Relaxed structures: ScAgCuIn

In ScAgCuIn, one Cu atom in 8 was replaced by Co or Pt. All runs used one cell of 32 atoms, in which the atoms and the lattice relaxed.

ScAgCuIn (F-43m), relaxed in PBEsol:
{"group": "F-43m", "cell": {"a": 6.513}, "sites": [["Ag", "4c", 0.25, 0.25, 0.25], ["Cu", "4d", 0.25, 0.25, 0.75], ["In", "4b", 0, 0, 0.5], ["Sc", "4a", 0, 0, 0]]}

Co substituting for Cu in ScAgCuIn (F-43m), 1 in 8, spin-polarized, relaxed in PBEsol:
{"group": "F-43m", "cell": {"a": 13.01}, "sites": [["Ag", "4a", 0, 0, 0], ["Ag", "4b", 0, 0, 0.5], ["Ag", "24g", 0.0001, 0.25, 0.75], ["Co", "4d", 0.25, 0.25, 0.75], ["Cu", "4c", 0.25, 0.25, 0.25], ["Cu", "24f", 0, 0, 0.2496], ["In", "16e", 0.1247, 0.1247, 0.3753], ["In", "16e", 0.1258, 0.1258, 0.8742], ["Sc", "16e", 0.1251, 0.1251, 0.1251], ["Sc", "16e", 0.1274, 0.1274, 0.6274]]}

Co substituting for Cu in ScAgCuIn (F-43m), 1 in 8, spin-polarized, relaxed in r2SCAN (doubtful):
{"group": "F-43m", "cell": {"a": 13.128}, "sites": [["Ag", "4a", 0, 0, 0], ["Ag", "4b", 0, 0, 0.5], ["Ag", "24g", 0.0011, 0.25, 0.75], ["Co", "4d", 0.25, 0.25, 0.75], ["Cu", "4c", 0.25, 0.25, 0.25], ["Cu", "24f", 0, 0, 0.25], ["In", "16e", 0.1253, 0.1253, 0.3747], ["In", "16e", 0.1254, 0.1254, 0.8746], ["Sc", "16e", 0.1251, 0.1251, 0.1251], ["Sc", "16e", 0.1253, 0.1253, 0.6253]]}

Pt substituting for Cu in ScAgCuIn (F-43m), 1 in 8, relaxed in PBEsol:
{"group": "F-43m", "cell": {"a": 13.05}, "sites": [["Ag", "4a", 0, 0, 0], ["Ag", "4b", 0, 0, 0.5], ["Ag", "24g", 0.0005, 0.25, 0.25], ["Cu", "4c", 0.25, 0.25, 0.25], ["Cu", "24f", 0, 0, 0.2495], ["In", "16e", 0.1233, 0.1233, 0.8767], ["In", "16e", 0.1246, 0.1246, 0.3754], ["Pt", "4d", 0.25, 0.25, 0.75], ["Sc", "16e", 0.1255, 0.1255, 0.1255], ["Sc", "16e", 0.1259, 0.1259, 0.6259]]}

Pt substituting for Cu in ScAgCuIn (F-43m), 1 in 8, relaxed in r2SCAN:
{"group": "F-43m", "cell": {"a": 13.154}, "sites": [["Ag", "4a", 0, 0, 0], ["Ag", "4b", 0, 0, 0.5], ["Ag", "24g", 0.0011, 0.25, 0.25], ["Cu", "4c", 0.25, 0.25, 0.25], ["Cu", "24f", 0, 0, 0.2495], ["In", "16e", 0.1234, 0.1234, 0.8766], ["In", "16e", 0.1245, 0.1245, 0.3755], ["Pt", "4d", 0.25, 0.25, 0.75], ["Sc", "16e", 0.1254, 0.1254, 0.1254], ["Sc", "16e", 0.1263, 0.1263, 0.6263]]}
